Relaxed structures: CdZnO2

In CdZnO2, every Cd atom was replaced by Mg, Sn or Hg. Each began in the structure of CdZnO2, and the atoms and the lattice relaxed within its symmetry.

CdZnO2 (P3m1), relaxed in PBE (GPAW):
{"group": "P3m1", "cell": {"a": 3.433, "c": 17.015}, "sites": [["Cd", "1a", 0, 0, 0.1531], ["Cd", "1b", "1/3", "2/3", 0.336], ["Cd", "1b", "1/3", "2/3", 0.6693], ["O", "1a", 0, 0, 0.0222], ["O", "1a", 0, 0, 0.3888], ["O", "1a", 0, 0, 0.7223], ["O", "1b", "1/3", "2/3", 0.2067], ["O", "1b", "1/3", "2/3", 0.5385], ["O", "1b", "1/3", "2/3", 0.8716], ["Zn", "1a", 0, 0, 0.5045], ["Zn", "1a", 0, 0, 0.8381], ["Zn", "1b", "1/3", "2/3", 0.9882]]}

CdZnO2 (P3m1), relaxed in vdW-DF-cx (SIESTA):
{"group": "P3m1", "cell": {"a": 3.371, "c": 16.943}, "sites": [["Cd", "1a", 0, 0, 0.1512], ["Cd", "1b", "1/3", "2/3", 0.3348], ["Cd", "1b", "1/3", "2/3", 0.6682], ["O", "1a", 0, 0, 0.0219], ["O", "1a", 0, 0, 0.3901], ["O", "1a", 0, 0, 0.7235], ["O", "1b", "1/3", "2/3", 0.2068], ["O", "1b", "1/3", "2/3", 0.5391], ["O", "1b", "1/3", "2/3", 0.8724], ["Zn", "1a", 0, 0, 0.505], ["Zn", "1a", 0, 0, 0.8385], ["Zn", "1b", "1/3", "2/3", 0.9879]]}

MgZnO2 (P3m1), relaxed in PBE (GPAW):
{"group": "P3m1", "cell": {"a": 3.298, "c": 15.632}, "sites": [["Mg", "1a", 0, 0, 0.1692], ["Mg", "1b", "1/3", "2/3", 0.3354], ["Mg", "1b", "1/3", "2/3", 0.668], ["O", "1a", 0, 0, 0.0409], ["O", "1a", 0, 0, 0.3709], ["O", "1a", 0, 0, 0.7039], ["O", "1b", "1/3", "2/3", 0.2074], ["O", "1b", "1/3", "2/3", 0.5396], ["O", "1b", "1/3", "2/3", 0.8717], ["Zn", "1a", 0, 0, 0.4992], ["Zn", "1a", 0, 0, 0.8324], ["Zn", "1b", "1/3", "2/3", 0.0007]]}

MgZnO2 (P3m1), relaxed in vdW-DF-cx (SIESTA):
{"group": "P3m1", "cell": {"a": 3.301, "c": 15.403}, "sites": [["Mg", "1a", 0, 0, 0.1685], ["Mg", "1b", "1/3", "2/3", 0.3368], ["Mg", "1b", "1/3", "2/3", 0.6697], ["O", "1a", 0, 0, 0.0378], ["O", "1a", 0, 0, 0.3713], ["O", "1a", 0, 0, 0.7046], ["O", "1b", "1/3", "2/3", 0.2062], ["O", "1b", "1/3", "2/3", 0.5389], ["O", "1b", "1/3", "2/3", 0.8708], ["Zn", "1a", 0, 0, 0.5006], ["Zn", "1a", 0, 0, 0.8341], ["Zn", "1b", "1/3", "2/3", 0.0001]]}

SnZnO2 (P3m1), unstable to distortion according to a learned potential, relaxed in PBE (GPAW) (doubtful):
{"group": "P3m1", "cell": {"a": 3.363, "c": 20.283}, "sites": [["O", "1a", 0, 0, 0.4051], ["O", "1a", 0, 0, 0.741], ["O", "1a", 0, 0, 0.982], ["O", "1b", "1/3", "2/3", 0.1957], ["O", "1b", "1/3", "2/3", 0.5273], ["O", "1b", "1/3", "2/3", 0.862], ["Sn", "1a", 0, 0, 0.143], ["Sn", "1b", "1/3", "2/3", 0.3532], ["Sn", "1b", "1/3", "2/3", 0.6889], ["Zn", "1a", 0, 0, 0.5166], ["Zn", "1a", 0, 0, 0.854], ["Zn", "1b", "1/3", "2/3", 0.9706]]}

SnZnO2 (P3m1), unstable to distortion according to a learned potential, relaxed in vdW-DF-cx (SIESTA):
{"group": "P3m1", "cell": {"a": 3.325, "c": 18.756}, "sites": [["O", "1a", 0, 0, 0.0031], ["O", "1a", 0, 0, 0.4013], ["O", "1a", 0, 0, 0.7377], ["O", "1b", "1/3", "2/3", 0.2055], ["O", "1b", "1/3", "2/3", 0.5358], ["O", "1b", "1/3", "2/3", 0.8702], ["Sn", "1a", 0, 0, 0.1392], ["Sn", "1b", "1/3", "2/3", 0.3376], ["Sn", "1b", "1/3", "2/3", 0.6735], ["Zn", "1a", 0, 0, 0.5105], ["Zn", "1a", 0, 0, 0.8469], ["Zn", "1b", "1/3", "2/3", 0.9781]]}

HgZnO2 (P3m1), relaxed in PBE (GPAW):
{"group": "P3m1", "cell": {"a": 3.412, "c": 17.865}, "sites": [["Hg", "1a", 0, 0, 0.1445], ["Hg", "1b", "1/3", "2/3", 0.3325], ["Hg", "1b", "1/3", "2/3", 0.6657], ["O", "1a", 0, 0, 0.018], ["O", "1a", 0, 0, 0.397], ["O", "1a", 0, 0, 0.7303], ["O", "1b", "1/3", "2/3", 0.2089], ["O", "1b", "1/3", "2/3", 0.5398], ["O", "1b", "1/3", "2/3", 0.8741], ["Zn", "1a", 0, 0, 0.5056], ["Zn", "1a", 0, 0, 0.8389], ["Zn", "1b", "1/3", "2/3", 0.9841]]}

HgZnO2 (P3m1), relaxed in vdW-DF-cx (SIESTA):
{"group": "P3m1", "cell": {"a": 3.275, "c": 18.018}, "sites": [["Hg", "1a", 0, 0, 0.1424], ["Hg", "1b", "1/3", "2/3", 0.3297], ["Hg", "1b", "1/3", "2/3", 0.663], ["O", "1a", 0, 0, 0.0208], ["O", "1a", 0, 0, 0.3985], ["O", "1a", 0, 0, 0.7316], ["O", "1b", "1/3", "2/3", 0.2111], ["O", "1b", "1/3", "2/3", 0.5419], ["O", "1b", "1/3", "2/3", 0.8761], ["Zn", "1a", 0, 0, 0.504], ["Zn", "1a", 0, 0, 0.8372], ["Zn", "1b", "1/3", "2/3", 0.9831]]}

HgZnO2 (P3m1), held on the lattice of CdZnO2, relaxed in PBE (GPAW):
{"group": "P3m1", "cell": {"a": 3.433, "c": 17.016}, "sites": [["Hg", "1a", 0, 0, 0.1452], ["Hg", "1b", "1/3", "2/3", 0.3349], ["Hg", "1b", "1/3", "2/3", 0.668], ["O", "1a", 0, 0, 0.014], ["O", "1a", 0, 0, 0.3959], ["O", "1a", 0, 0, 0.7292], ["O", "1b", "1/3", "2/3", 0.2068], ["O", "1b", "1/3", "2/3", 0.5373], ["O", "1b", "1/3", "2/3", 0.8716], ["Zn", "1a", 0, 0, 0.5087], ["Zn", "1a", 0, 0, 0.842], ["Zn", "1b", "1/3", "2/3", 0.9858]]}

HgZnO2 (P3m1), held on the lattice of CdZnO2, relaxed in vdW-DF-cx (SIESTA):
{"group": "P3m1", "cell": {"a": 3.37, "c": 16.948}, "sites": [["Hg", "1a", 0, 0, 0.144], ["Hg", "1b", "1/3", "2/3", 0.3336], ["Hg", "1b", "1/3", "2/3", 0.6666], ["O", "1a", 0, 0, 0.0149], ["O", "1a", 0, 0, 0.3965], ["O", "1a", 0, 0, 0.7297], ["O", "1b", "1/3", "2/3", 0.2078], ["O", "1b", "1/3", "2/3", 0.5379], ["O", "1b", "1/3", "2/3", 0.8722], ["Zn", "1a", 0, 0, 0.5086], ["Zn", "1a", 0, 0, 0.8418], ["Zn", "1b", "1/3", "2/3", 0.9855]]}
